Relaxed structures: KNa2AcI6

One point defect at a time was put into KNa2AcI6: Ac-on-Na antisite (site 1 of 2); Na vacancy (site 2 of 2); I interstitial. The perfect cell has 30 atoms. Its lattice was held, and the atoms relaxed.

KNa2AcI6 (R3), relaxed in r2SCAN:
{"group": "R3", "cell": {"a": 8.284, "c": 22.586}, "sites": [["Ac", "3a", 0, 0, 0.5116], ["I", "9b", 0.0188, 0.3441, 0.7746], ["I", "9b", 0.0563, 0.7111, 0.2729], ["K", "3a", 0, 0, 0.0001], ["Na", "3a", 0, 0, 0.1949], ["Na", "3a", 0, 0, 0.7023]]}

KNa2AcI6 (R3), relaxed in PBEsol:
{"group": "R3", "cell": {"a": 8.206, "c": 22.187}, "sites": [["Ac", "3a", 0, 0, 0.4884], ["I", "9b", 0.0053, 0.3191, 0.8924], ["I", "9b", 0.0122, 0.6178, 0.0595], ["K", "3a", 0, 0, 0.0026], ["Na", "3a", 0, 0, 0.2964], ["Na", "3a", 0, 0, 0.8054]]}

A neutral Ac-on-Na antisite (site 1 of 2) in KNa2AcI6 (R3), 30-atom cell, spin-polarized, relaxed in r2SCAN:
30
Lattice="-8.2841 0 0 -4.142 -7.1742 0 0 0 22.5858" pbc="T T T"
K -12.27 -7.169 0.246
I -2.499 -4.296 1.441
I -6.505 -2.702 1.445
I -3.104 -0.021 1.414
Na -8.193 -4.725 3.184
Ac -4.055 -2.342 3.56
I -9.614 -6.978 5.091
I -9.458 -2.411 5.122
I -5.595 -4.767 5.154
Na -4.11 -7.112 6.692
K -8.308 -4.761 7.542
I -6.818 -1.95 8.825
I -2.548 -0.353 8.793
I -3.21 -4.87 8.892
Na -4.239 -2.369 10.576
Ac -0.116 -0.024 10.959
I -5.742 -4.648 12.401
I -1.642 -2.49 12.519
I -5.585 -0.139 12.615
Na -8.459 -4.787 14.118
K -4.339 -2.668 14.921
I -6.906 -6.975 15.889
I -7.432 -2.463 16.361
I -10.721 -5.049 16.517
Ac -4.55 -7.014 18.255
Ac -7.842 -5.063 18.501
I -5.705 -0.094 20.101
I -9.369 -2.449 20.288
I -5.278 -4.776 20.632
Na -3.922 -2.208 21.801

A neutral Ac-on-Na antisite (site 1 of 2) in KNa2AcI6 (R3), 30-atom cell, spin-polarized, relaxed in PBEsol:
30
Lattice="-8.2058 0 0 -4.1029 -7.1065 0 0 0 22.1868" pbc="T T T"
K -12.164 -7.091 0.289
I -6.411 -2.71 1.349
I -3.119 -0.004 1.339
I -2.467 -4.215 1.378
Na -8.115 -4.658 3.116
Ac -4.023 -2.298 3.471
I -9.505 -6.889 4.99
I -9.382 -2.387 5.02
I -5.559 -4.672 5.065
Na -4.073 -7.019 6.547
K -8.228 -4.693 7.453
I -2.495 -0.354 8.617
I -3.202 -4.799 8.731
I -6.735 -1.877 8.654
Na -4.195 -2.315 10.41
Ac -0.111 -0.001 10.775
I -5.682 -4.58 12.186
I -1.631 -2.422 12.326
I -5.547 -0.156 12.437
Na -8.388 -4.737 13.873
K -4.288 -2.649 14.722
I -6.811 -6.894 15.621
I -7.381 -2.503 16.092
I -10.63 -5.052 16.262
Ac -4.488 -7.035 17.947
Ac -7.813 -5.058 18.198
I -5.688 -0.13 19.74
I -9.225 -2.488 19.956
I -5.223 -4.768 20.217
Na -3.872 -2.2 21.353

A neutral Na vacancy (site 2 of 2) in KNa2AcI6 (R3), 30-atom cell, spin-polarized, relaxed in r2SCAN:
29
Lattice="-8.2841 0 0 -4.142 -7.1742 0 0 0 22.5858" pbc="T T T"
K 0 0 0.041
I -2.617 -4.36 1.383
I -6.609 -2.727 1.383
I -3.199 -0.087 1.383
Na -8.284 -4.783 3.16
Ac -4.142 -2.391 3.563
I -9.637 -7.04 5.13
I -5.652 -4.826 5.13
I -9.563 -2.482 5.13
K -8.284 -4.783 7.543
I -3.256 -4.801 8.841
I -6.672 -1.954 8.841
I -2.498 -0.419 8.841
Na -4.142 -2.391 10.703
Ac 0 0 10.918
I -5.523 -4.683 12.586
I -1.467 -2.441 12.586
I -5.436 -0.05 12.586
Na -8.284 -4.783 14.251
K -4.142 -2.391 15.016
I -6.775 -6.777 16.421
I -10.766 -5.093 16.421
I -7.311 -2.479 16.421
Na 0 0 18.19
Ac -8.284 -4.783 18.56
I -5.422 -4.87 20.161
I -1.355 -2.26 20.161
I -5.649 -0.044 20.161
Na -4.142 -2.391 21.796

A neutral Na vacancy (site 2 of 2) in KNa2AcI6 (R3), 30-atom cell, spin-polarized, relaxed in PBEsol:
29
Lattice="-8.2058 0 0 -4.1029 -7.1065 0 0 0 22.1868" pbc="T T T"
K 0 0 0.138
I -2.567 -4.28 1.386
I -6.526 -2.743 1.386
I -3.216 -0.083 1.386
Na -8.206 -4.738 3.188
Ac -4.103 -2.369 3.548
I -9.512 -6.982 5.128
I -5.609 -4.747 5.128
I -9.497 -2.484 5.128
K -8.206 -4.738 7.534
I -3.358 -4.765 8.547
I -6.55 -1.816 8.547
I -2.4 -0.526 8.547
Na -4.103 -2.369 10.452
Ac 0 0 10.653
I -5.459 -4.644 12.308
I -1.454 -2.405 12.308
I -5.396 -0.057 12.308
Na -8.206 -4.738 13.97
K -4.103 -2.369 14.756
I -6.703 -6.686 16.111
I -10.644 -5.064 16.111
I -7.27 -2.462 16.111
Na 0 0 17.881
Ac -8.206 -4.738 18.242
I -5.379 -4.849 19.826
I -1.317 -2.234 19.826
I -5.613 -0.024 19.826
Na -4.103 -2.369 21.423

A neutral I interstitial in KNa2AcI6 (R3), 30-atom cell, spin-polarized, relaxed in r2SCAN:
31
Lattice="-8.2841 0 0 -4.142 -7.1742 0 0 0 22.5858" pbc="T T T"
I -3.047 -4.611 1.653
I -6.612 -2.23 1.653
I -2.768 -0.333 1.653
Na -8.284 -4.783 2.985
Ac -4.142 -2.391 3.809
I -9.632 -6.939 5.189
I -5.742 -4.872 5.189
I -9.478 -2.537 5.189
Na 0 0 6.745
K -8.284 -4.783 7.688
I -3.222 -4.855 8.908
I -6.736 -1.956 8.908
I -2.468 -0.363 8.908
Na -4.142 -2.391 10.696
Ac 0 0 11.049
I -5.51 -4.648 12.626
I -1.504 -2.448 12.626
I -5.412 -0.078 12.626
Na -8.284 -4.783 14.243
K -4.142 -2.391 15.079
I -6.824 -6.742 16.386
I -10.711 -5.068 16.386
I -7.317 -2.539 16.386
Na 0 0 17.904
Ac -8.284 -4.783 18.628
I -5.099 -4.701 19.785
I -1.663 -2.065 19.785
I -5.664 -0.408 19.785
I -8.284 -4.783 21.919
Na -4.142 -2.391 21.951
K 0 0 22.154

A neutral I interstitial in KNa2AcI6 (R3), 30-atom cell, spin-polarized, relaxed in PBEsol:
31
Lattice="-8.2058 0 0 -4.1029 -7.1065 0 0 0 22.1868" pbc="T T T"
I -3.04 -4.561 1.623
I -6.533 -2.193 1.623
I -2.736 -0.352 1.623
Na -8.206 -4.738 2.888
Ac -4.103 -2.369 3.764
I -9.52 -6.846 5.08
I -5.723 -4.821 5.08
I -9.375 -2.546 5.08
Na 0 0 6.576
K -8.206 -4.738 7.61
I -3.236 -4.81 8.715
I -6.65 -1.899 8.715
I -2.423 -0.397 8.715
Na -4.103 -2.369 10.513
Ac 0 0 10.844
I -5.439 -4.603 12.406
I -1.5 -2.408 12.406
I -5.37 -0.095 12.406
Na -8.206 -4.738 13.98
K -4.103 -2.369 14.868
I -6.763 -6.66 16.107
I -10.592 -5.026 16.107
I -7.262 -2.527 16.107
Na 0 0 17.597
Ac -8.206 -4.738 18.334
I -5.063 -4.64 19.434
I -1.656 -2.064 19.434
I -5.59 -0.402 19.434
I -8.206 -4.738 21.585
Na -4.103 -2.369 21.577
K 0 0 21.748
